Relaxed structures from a DFT study of Ru on Ti's site in BaTiO3 (P4mm)

They can include metastable forms and reference structures, such as a clean host or a free molecule. Learned potentials proposed many of the starting structures, and made any amorphous part.

A periodic cell (12 Ba, 36 O, 1 Ru and 11 Ti atoms, charge +1, net moment 3 μB), relaxed in DD-RSH-CAM:
60
Lattice="-3.972 -7.944 -4.1134 3.972 -7.944 4.1134 -7.944 3.972 4.1134" pbc="T T T"
Ti -6.054 -5.967 -2.176
O -1.97 -11.892 -2.003
O -3.963 -9.929 -2.008
O -5.951 -7.938 -2.004
O -1.971 -7.904 -1.975
O -7.895 -5.952 -2.018
O -3.895 -5.956 -1.978
Ru -1.984 -5.958 -2.044
O -1.965 -4.004 -1.977
Ba -3.996 -7.953 -0.043
Ba -7.968 -3.958 -0.03
Ba -3.991 -3.966 -0.045
O -5.969 -9.933 0.117
O -1.983 -9.937 0.141
O -5.966 -5.957 0.144
O -1.977 -5.956 0.092
O -5.966 -1.98 0.147
O -1.974 -1.975 0.138
O -1.976 -13.899 0.151
O -9.918 -5.953 0.165
Ti -2.042 -9.957 1.925
Ti -6.002 -9.946 1.887
Ti -9.948 -6.021 1.943
Ti -6.011 -5.977 1.925
Ti -2.041 -5.981 1.93
Ti -5.917 -2.001 1.927
Ti -1.976 -1.994 1.92
O -5.941 -11.9 2.104
O -1.971 -11.901 2.113
O -7.905 -9.928 2.109
O -3.945 -9.925 2.097
O 0.046 -9.925 2.108
O 2.008 -7.955 2.109
O -5.946 -7.944 2.107
O -1.971 -7.912 2.092
O -7.924 -5.961 2.113
O -3.926 -5.957 2.083
O 0.046 -5.954 2.093
O -5.955 -3.965 2.107
O -1.979 -3.963 2.088
O -7.962 -1.984 2.131
O -3.994 -1.984 2.088
O -5.95 0.016 2.104
Ba -3.988 -3.981 4.045
Ba -7.931 -11.895 4.095
Ba -7.936 -7.965 4.099
Ba -3.997 -7.959 4.072
Ba -0.024 -7.941 4.055
Ba -7.95 -3.984 4.07
Ba -0.027 -3.987 4.057
Ba -7.943 0.003 4.067
Ba -3.988 -0.005 4.054
O -1.993 -5.956 4.237
O -5.945 -5.96 4.271
O -5.947 -1.985 4.269
O -5.942 -9.928 4.351
Ti -2.063 -5.97 6.03
Ti -5.994 -1.996 6.047
Ti -6.01 -5.906 6.056
O -3.928 -5.952 6.221

A periodic cell (12 Ba, 36 O, 1 Ru and 11 Ti atoms, net moment 2 μB), relaxed in DD-RSH-CAM:
60
Lattice="-3.972 -7.944 -4.1134 3.972 -7.944 4.1134 -7.944 3.972 4.1134" pbc="T T T"
Ti -6.044 -5.962 -2.158
Ru -1.989 -5.959 -2.056
O -1.978 -11.926 -1.995
O -3.97 -9.946 -2.006
O -1.975 -8.014 -2.02
O -5.947 -7.941 -1.984
O -7.911 -5.962 -2.009
O -3.903 -5.961 -1.991
Ba -3.985 -7.961 -0.039
Ba -3.975 -3.97 -0.049
Ba -7.989 -3.946 -0.024
O -9.928 -5.987 0.137
O -5.95 -5.95 0.142
O -1.983 -5.957 0.111
O -1.984 -13.902 0.17
O -5.955 -9.931 0.175
O -1.982 -9.944 0.153
O -5.952 -1.981 0.153
O -1.982 -1.971 0.156
Ti -2.01 -9.948 1.933
Ti -9.942 -5.964 1.926
Ti -5.99 -5.97 1.932
Ti -2.018 -5.977 1.936
Ti -5.919 -1.992 1.937
Ti -1.971 -1.991 1.933
Ti -5.984 -9.941 1.975
O -5.944 -11.933 2.101
O -1.969 -11.917 2.124
O 1.999 -11.845 2.091
O -7.933 -9.929 2.103
O -3.944 -9.933 2.104
O 0.015 -9.912 2.107
O -5.94 -7.925 2.099
O -1.984 -7.931 2.097
O 1.995 -7.928 2.115
O -7.918 -5.972 2.101
O -3.939 -5.951 2.091
O 0.005 -5.955 2.099
O -5.955 -3.952 2.105
O -1.989 -3.961 2.102
O -7.969 -1.983 2.11
O -3.979 -1.979 2.103
O -5.959 0.004 2.108
Ba -7.919 -11.881 4.091
Ba -7.92 -7.977 4.088
Ba -4.012 -7.97 4.079
Ba -0.01 -7.937 4.051
Ba -7.949 -3.983 4.068
Ba -3.974 -3.97 4.068
Ba -0.02 -3.973 4.061
Ba -7.947 0.006 4.07
Ba -3.98 -0.006 4.079
O -5.949 -9.931 4.193
O -1.985 -5.961 4.245
O -5.954 -5.926 4.242
O -5.961 -1.982 4.25
Ti -5.993 -5.956 6.033
Ti -2.049 -5.962 6.042
Ti -5.984 -1.988 6.037
O -3.945 -5.943 6.213

A periodic cell (12 Ba, 36 O, 1 Ru and 11 Ti atoms, charge -1, net moment 1 μB), relaxed in DD-RSH-CAM:
60
Lattice="-3.972 -7.944 -4.1134 3.972 -7.944 4.1134 -7.944 3.972 4.1134" pbc="T T T"
Ti -5.952 -5.957 -2.178
Ru -1.993 -5.955 -2.058
O -1.985 -11.924 -2.001
O -3.953 -9.941 -2.002
O -1.983 -8.004 -2.03
O -5.963 -7.936 -1.997
O -7.958 -5.956 -2.011
O -4.036 -5.956 -2.025
Ba -3.972 -3.966 -0.051
Ba -3.999 -7.966 -0.042
Ba -7.977 -3.959 -0.04
O -2.012 -13.898 0.139
O -5.953 -9.927 0.136
O -1.97 -9.934 0.144
O -9.933 -5.985 0.132
O -1.995 -5.96 0.114
O -5.963 -5.94 0.143
O -5.933 -1.985 0.121
O -1.984 -1.977 0.172
Ti -1.993 -9.934 1.935
Ti -9.949 -5.951 1.934
Ti -5.97 -5.956 1.933
Ti -1.997 -5.965 1.926
Ti -5.983 -1.985 1.924
Ti -2.014 -1.989 1.979
O -5.955 -11.937 2.085
O -1.989 -11.904 2.11
O 1.988 -11.849 2.085
O -7.965 -9.927 2.085
Ti -5.969 -9.935 2.057
O -3.944 -9.925 2.082
O 0.012 -9.917 2.102
O -5.949 -7.916 2.085
O -1.989 -7.935 2.095
O 1.986 -7.93 2.113
O -7.927 -5.96 2.108
O -3.96 -5.957 2.094
O -0.015 -5.958 2.092
O -5.945 -3.956 2.103
O -1.987 -3.98 2.103
O -7.884 -1.987 2.071
O -3.955 -1.988 2.105
O -5.952 -0.006 2.102
O -5.954 -9.932 4.031
Ba -7.929 -11.897 4.083
Ba -7.919 -7.969 4.08
Ba -4.001 -7.959 4.077
Ba 0.001 -7.941 4.061
Ba -7.947 -3.973 4.061
Ba -3.953 -3.957 4.08
Ba -0.022 -3.96 4.07
Ba -7.955 0.013 4.065
Ba -3.963 -0.011 4.076
O -1.987 -5.972 4.247
O -5.954 -5.925 4.239
O -5.968 -1.983 4.254
Ti -5.958 -5.958 6.041
Ti -1.979 -5.963 6.045
Ti -5.968 -1.98 6.043
O -3.969 -5.951 6.219

A periodic cell (12 Ba, 36 O, 1 Ru and 11 Ti atoms, charge -2), relaxed in DD-RSH-CAM:
60
Lattice="-3.972 -7.944 -4.1134 3.972 -7.944 4.1134 -7.944 3.972 4.1134" pbc="T T T"
Ti -5.937 -5.954 -2.161
O -1.985 -11.957 -1.984
O -3.973 -9.964 -1.999
O -1.987 -8.091 -2.024
O -5.978 -7.956 -1.991
O -7.984 -5.95 -1.987
O -4.115 -5.955 -2.014
Ru -1.988 -5.96 -2.04
Ba -3.964 -3.976 -0.062
Ba -3.987 -7.96 -0.048
Ba -7.993 -3.942 -0.016
O -2.021 -13.899 0.144
O -1.971 -9.944 0.142
O -9.937 -6 0.129
O -1.996 -5.962 0.137
O -5.974 -5.943 0.144
O -5.92 -1.986 0.113
O -5.949 -9.928 0.154
O -1.98 -1.972 0.16
Ti -1.989 -9.939 1.944
Ti -5.973 -5.96 1.944
Ti -2.002 -5.97 1.935
Ti -9.95 -5.946 1.943
Ti -5.987 -1.993 1.929
Ti -2.01 -1.985 1.967
O -5.951 -11.933 2.095
O -2.008 -11.891 2.121
O 1.989 -11.77 2.089
O -7.961 -9.927 2.095
Ti -5.958 -9.934 2.064
O -3.937 -9.918 2.091
O -0.007 -9.898 2.101
O -5.942 -7.911 2.095
O -1.992 -7.936 2.104
O 1.989 -7.903 2.13
O -7.914 -5.983 2.116
O -3.96 -5.964 2.105
O -0.017 -5.962 2.095
O -5.926 -3.978 2.102
O -1.989 -3.987 2.106
O -7.804 -1.99 2.075
O -3.928 -1.998 2.118
O -5.935 0.004 2.102
O -5.955 -9.928 4.004
Ba -7.954 -3.967 4.05
Ba -7.913 -11.881 4.101
Ba -7.908 -7.981 4.098
Ba -4.011 -7.975 4.095
Ba 0.003 -7.939 4.069
Ba -3.953 -3.958 4.087
Ba -0.019 -3.962 4.08
Ba -7.958 0 4.052
Ba -3.963 -0.015 4.088
O -1.988 -5.971 4.249
O -5.953 -5.916 4.233
O -5.958 -1.986 4.25
Ti -5.953 -5.968 6.049
Ti -1.971 -5.965 6.057
Ti -5.962 -1.983 6.054
O -3.958 -5.93 6.226

A periodic cell (12 Ba, 36 O and 12 Ti atoms), relaxed in DD-RSH-CAM:
60
Lattice="-3.972 -7.944 -4.1134 3.972 -7.944 4.1134 -7.944 3.972 4.1134" pbc="T T T"
Ti -6.013 -6.018 -2.177
O -1.958 -11.877 -1.998
O -3.92 -9.916 -2.002
O -5.93 -7.903 -2.002
O -1.963 -7.896 -2.001
O -7.895 -5.944 -2.003
O -3.921 -5.947 -2.007
O -1.962 -3.926 -1.998
Ba -3.989 -7.97 -0.043
Ba -7.963 -3.997 -0.039
Ba -3.992 -3.994 -0.042
O -1.973 -13.901 0.14
O -5.948 -9.928 0.15
O -1.974 -9.928 0.145
O -9.916 -5.959 0.15
O -5.95 -5.957 0.144
O -1.977 -5.954 0.142
O -5.947 -1.98 0.138
O -1.972 -1.982 0.145
Ti -6.02 -9.993 1.946
Ti -2.047 -9.99 1.944
Ti -9.981 -6.023 1.947
Ti -6.012 -6.021 1.942
Ti -2.043 -6.016 1.938
Ti -9.988 -2.046 1.942
Ti -6.015 -2.042 1.938
Ti -2.037 -2.046 1.943
O -5.93 -11.878 2.114
O -1.96 -11.876 2.114
O -7.89 -9.918 2.111
O -3.915 -9.915 2.112
O 0.056 -9.914 2.111
O -5.931 -7.902 2.113
O -1.963 -7.903 2.116
O 2.014 -7.901 2.116
O -7.895 -5.945 2.112
O -3.927 -5.947 2.108
O 0.046 -5.946 2.111
O -5.935 -3.928 2.111
O -1.962 -3.934 2.114
O -7.896 -1.971 2.108
O -3.92 -1.974 2.107
O -5.933 0.04 2.112
Ba -7.962 -7.966 4.077
Ba -3.996 -7.964 4.077
Ba -0.014 -7.965 4.075
Ba -7.963 -3.993 4.073
Ba -3.993 -3.992 4.068
Ba -0.015 -3.991 4.073
Ba -7.961 -0.021 4.069
Ba -3.988 -0.026 4.066
O -5.95 -9.929 4.257
O -5.947 -5.951 4.253
O -1.975 -5.956 4.256
O -5.949 -1.98 4.262
Ti -6.018 -6.019 6.053
Ti -2.041 -6.016 6.053
Ti -6.019 -2.048 6.056
O -3.918 -5.944 6.223
Ba -3.987 -4 8.184
